Relaxed structures: VHf2NbO8

In VHf2NbO8, every V atom was replaced by Al, Ti or Fe. Each began in the structure of VHf2NbO8, and the atoms and the lattice relaxed within its symmetry.

AlHf2NbO8 (Cmm2), held on the lattice of VHf2NbO8, relaxed in PBEsol (VASP):
{"group": "Cmm2", "cell": {"a": 6.676, "b": 6.717, "c": 6.21}, "sites": [["Al", "2a", 0, 0, 0.4994], ["Hf", "2a", 0, 0, 0.9978], ["Hf", "2b", 0, 0.5, 0.7502], ["Nb", "2b", 0, 0.5, 0.2649], ["O", "4d", 0.1905, 0, 0.7341], ["O", "4d", 0.1972, 0, 0.2627], ["O", "4e", 0, 0.2993, 0.4881], ["O", "4e", 0, 0.3085, 0.009]]}
